RhCo2Fe9 (P4/mmm)

This crystal was derived from RhCo2Ni9 (P4/mmm) by replacing Ni by Fe.

How was it computed?
We optimised the atoms and lattice with plane-wave PBEsol in VASP, keeping the symmetry. For comparison we relaxed it with r2SCAN (VASP).

Computing times, on virtual CPUs of a shared Intel Xeon server
Method | k-points | One run
PBEsol (VASP) | 9×9×3 | 81 s on 2 CPUs
v2-sregTM (VASP) | 9×9×3 | 4.9 min on 2 CPUs
r2SCAN (VASP) | 9×9×3 | 2 min on 8 CPUs
One run is the wall time to compute the 12-atom cell from scratch, at fixed geometry with those k-points, plus any analysis of its bands, orbitals and charges, which differs between methods.

The properties listed below are for a state with no moment on Co or Fe. The density of states is a broadened average over interpolated bands, and can be 20% or more from the value at the Fermi level itself.

Where are the atoms?
data_RhCo2Fe9
_symmetry_space_group_name_H-M 'P4/mmm'
_symmetry_Int_Tables_number 123
_cell_length_a 3.442
_cell_length_b 3.442
_cell_length_c 10.305
_cell_angle_alpha 90
_cell_angle_beta 90
_cell_angle_gamma 90
loop_
_atom_site_label
_atom_site_fract_x
_atom_site_fract_y
_atom_site_fract_z
Co1 0 0 0.3372
Fe1 0.5 0.5 0
Fe2 0 0.5 0.5
Fe3 0.5 0.5 0.3359
Fe4 0 0.5 0.174
Rh1 0 0 0

What does the calculation predict?
Method | Formation energy (eV/atom) | Volume per atom (Å³) | Density of states within 0.4 eV of E_F (states/eV per atom)
PBEsol | 0.091 | 10.17 | 1.67
r2SCAN | 0.656 | 10.28 | 1.60

It has no band gap in PBEsol, and the states at the Fermi level are mainly Fe d. The machine-learned potential MACE-MPA-0 has no result, as it relaxes the crystal to another structure.

What is known of its stability?
In PBEsol it is unstable against its elements.